Relaxed structures from a DFT study of Cl on O's site in MgAl2O4 (Fd-3m)

They can include metastable forms and reference structures, such as a clean host or a free molecule. Learned potentials proposed many of the starting structures, and made any amorphous part.

A periodic cell (Al24ClMg12O47, charge -1), relaxed in DD-RSH-CAM:
84
Lattice="-8.0847 -4.0424 4.0424 -4.0424 4.0424 8.0847 -4.0424 8.0847 -4.0424" pbc="T T T"
Al -3.975 6.12 -2.025
O -5.894 6.168 -1.957
Al -6.05 8.066 -1.989
O -9.842 3.984 -0.174
O -4.083 6.156 -0.158
Al -7.993 4.026 -0.054
Al -5.938 5.998 -0.09
O -5.95 7.925 -0.086
Al -2.026 1.999 -0.022
O -6.082 4.066 0.033
O -7.8 5.881 -0.002
O -3.904 1.867 0.106
Mg -11.55 4.499 0.555
Mg -7.067 1.002 1.02
Mg -7.144 8.97 1.17
O -5.866 5.77 1.789
O -3.906 0.078 1.92
O -10.134 1.914 1.948
O -2.115 1.879 1.907
Al -5.94 3.958 1.949
O -7.828 4.172 1.876
Cl -10.178 5.974 1.885
Al -7.687 6.06 1.888
Al -10.101 0.031 2.003
O -8.188 -0.13 2.13
Al -3.99 1.97 2.055
O -5.907 2.098 2.124
O -4.067 3.838 2.138
O -12.28 3.986 2.248
O -8.523 9.01 2.545
Mg -9.086 3.14 3.003
Mg -5.102 7.06 3.024
Mg -5.036 -1.037 3.105
O -8.234 -1.92 3.881
O -10.013 -0.136 3.911
O -5.914 3.929 3.886
O -10.116 7.857 3.915
Al -8.03 7.885 3.882
Al -8.1 0.008 4.034
Al -6.095 2.059 4.008
O -4.149 2.106 3.955
Al -4.009 4.002 4.049
O -8.039 1.919 4.079
Al -12.145 4.048 4.077
O -6.165 0.188 4.204
O -10.24 4.146 4.232
O -12.029 5.926 4.233
O -8.303 6.092 4.173
O -6.176 8.27 4.156
Al -10.132 6.031 4.253
O -7.775 10.582 4.333
Mg -11.116 0.992 5.054
Mg -7.053 4.964 5.101
Mg -11.106 9.091 5.056
O -7.969 8.276 5.831
O -8.017 0.18 5.939
O -6.406 2.124 5.867
Al -8.198 2.074 6.015
O -12.035 4.132 5.992
O -3.902 4.156 5.978
Al -14.089 8.072 6.048
Al -6.123 0.317 6.136
Al -10.156 4.029 6.128
O -10.271 5.919 6.064
Al -12.163 6.04 6.101
O -5.968 6.188 6.141
O -12.191 7.938 6.135
O -10.04 2.131 6.201
O -8.277 3.944 6.206
O -14.017 6.178 6.191
Mg -4.993 2.826 6.976
Mg -8.994 7.045 6.989
Mg -9.055 -1.049 7.08
O -8.208 2.129 7.973
O -10.002 3.899 8.013
O -12.215 6.174 7.992
Al -10.106 2.012 8.114
Al -8.067 4.013 8.096
Al -14.102 6.13 8.105
O -10.197 0.103 8.205
O -12.015 1.887 8.202
O -6.124 4.128 8.179
O -10.202 1.908 10
Al -12.135 2.018 10.084

A periodic cell (Al24ClMg12O47, net moment 1 μB), relaxed in DD-RSH-CAM:
84
Lattice="-8.0847 -4.0424 4.0424 -4.0424 4.0424 8.0847 -4.0424 8.0847 -4.0424" pbc="T T T"
Al -4.05 6.049 -2.004
Al -6.072 8.078 -1.989
O -5.949 6.162 -1.893
O -9.962 3.889 -0.148
O -4.136 6.171 -0.107
O -5.934 7.965 -0.093
Al -2.038 2.054 -0.009
Al -8.061 4.043 0.009
Al -6.023 6.056 -0.011
O -3.908 1.899 0.129
O -6.146 4.157 0.129
O -7.91 5.956 0.135
Mg -11.587 4.598 0.538
Mg -7.055 1.019 1.022
Mg -7.063 9.1 1.007
O -3.909 0.11 1.918
O -10.229 1.91 1.895
O -2.118 1.912 1.92
O -7.91 4.169 1.918
Cl -10.233 5.938 1.891
O -6.095 5.954 1.918
Al -4.011 2.021 2.039
Al -6.013 4.03 2.016
Al -7.893 6.063 2.021
O -8.209 -0.094 2.117
O -5.922 2.142 2.129
O -4.127 3.923 2.144
O -8.233 7.951 2.116
O -12.273 3.889 2.163
Mg -9.113 3.069 3.012
Mg -5.044 -1.013 3.065
Mg -5.013 7.087 3.063
O -8.245 -1.866 3.88
O -10.008 -0.094 3.915
O -4.154 2.146 3.943
O -5.93 3.945 3.923
O -8.229 6.169 3.895
O -10.008 7.951 3.891
Al -8.098 0.029 4.027
Al -6.078 2.055 4.001
Al -4.023 4.042 4.049
Al -8.092 8.097 4.033
O -6.185 0.166 4.148
O -7.99 1.937 4.134
Al -12.115 4.043 4.063
O -6.201 8.202 4.137
O -7.979 10.046 4.146
O -10.207 4.169 4.215
O -11.989 5.956 4.215
Al -10.103 6.064 4.232
Mg -7.076 5.052 5.049
Mg -11.103 1.019 5.07
Mg -11.118 9.1 5.061
O -7.977 0.166 5.94
O -6.215 1.964 5.909
O -7.988 8.202 5.923
Al -6.082 0.172 6.042
Al -8.124 2.055 6.047
O -11.996 4.157 5.978
O -3.911 4.174 6.018
O -10.207 5.953 6.029
Al -10.109 4.029 6.112
Al -12.136 6.056 6.102
Al -14.113 8.078 6.052
Al -6.069 8.096 6.055
O -9.996 2.142 6.203
O -8.202 3.945 6.194
O -14.017 6.161 6.175
O -5.971 6.202 6.153
O -12.218 7.965 6.191
Mg -5.112 3.005 7.012
Mg -9.059 -1.013 7.081
Mg -9.061 7.087 7.112
O -8.181 2.146 7.971
O -9.981 3.923 7.998
O -12.232 6.171 7.989
Al -10.085 2.021 8.113
Al -8.075 4.042 8.101
Al -14.129 6.049 8.074
O -10.206 0.11 8.216
O -11.996 1.899 8.216
O -6.107 4.174 8.214
O -10.204 1.912 10.007
Al -12.134 2.054 10.087

A periodic cell (Al24ClMg12O47, net moment 1 μB), relaxed in DD-RSH-CAM:
84
Lattice="-8.0847 -4.0424 4.0424 -4.0424 4.0424 8.0847 -4.0424 8.0847 -4.0424" pbc="T T T"
Al -3.992 6.087 -1.972
Al -6.045 8.057 -1.99
O -5.905 6.157 -1.902
O -9.912 3.911 -0.145
O -4.1 6.167 -0.109
O -5.922 7.946 -0.093
Al -2.015 2.005 -0.021
Al -8.021 4.012 -0.023
Al -5.984 6.027 -0.03
O -3.884 1.861 0.119
O -6.097 4.098 0.092
O -7.853 5.868 0.05
Mg -11.624 4.481 0.501
Mg -7.052 1.003 1.026
Mg -7.096 9.027 1.074
O -3.891 0.076 1.917
O -10.165 1.89 1.938
O -2.103 1.877 1.911
O -7.867 4.134 1.901
O -5.976 5.829 1.881
Cl -10.19 6 1.862
Al -5.955 3.973 1.979
Al -7.792 5.979 1.978
O -8.194 -0.126 2.114
Al -3.986 1.98 2.051
O -5.901 2.108 2.122
O -4.078 3.868 2.135
O -12.245 3.929 2.212
O -8.468 8.782 2.389
Mg -9.108 3.091 3.005
Mg -5.045 7.078 3.046
Mg -5.036 -1.029 3.106
O -8.229 -1.91 3.877
O -10.007 -0.134 3.914
O -4.144 2.129 3.945
O -5.919 3.934 3.897
O -8.215 6.213 3.877
Al -8.1 0.01 4.025
Al -6.096 2.058 3.996
Al -4.007 4.014 4.042
O -10.079 7.935 3.961
Al -8.105 8.141 4.027
O -8.032 1.92 4.091
Al -12.115 4.056 4.069
O -6.204 8.238 4.139
O -6.188 0.189 4.169
O -10.199 4.186 4.209
O -12.001 5.949 4.212
Al -10.111 6.081 4.215
O -7.874 10.278 4.301
Mg -7.07 5.033 5.037
Mg -11.092 0.996 5.064
Mg -11.135 9.119 5.093
O -8.01 0.18 5.939
O -6.376 2.082 5.87
O -7.975 8.227 5.906
Al -8.18 2.082 6.014
O -3.895 4.145 6.015
O -12 4.154 5.982
O -10.209 5.951 6.022
Al -6.131 0.284 6.095
Al -10.121 4.048 6.114
Al -12.141 6.05 6.091
O -5.97 6.185 6.136
Al -14.097 8.065 6.053
O -10.022 2.149 6.196
O -8.24 3.97 6.183
O -14.008 6.165 6.182
O -12.209 7.942 6.169
Mg -5.002 2.8 6.939
Mg -9.059 -1.033 7.075
Mg -9.018 7.053 7.076
O -8.194 2.144 7.967
O -9.986 3.916 8
O -12.21 6.159 7.985
Al -10.09 2.021 8.115
Al -8.056 4.019 8.091
Al -14.1 6.077 8.099
O -10.196 0.106 8.21
O -12.002 1.884 8.213
O -6.067 4.123 8.191
O -10.195 1.903 10.007
Al -12.128 2.025 10.088
Al -14.139 4.047 10.096
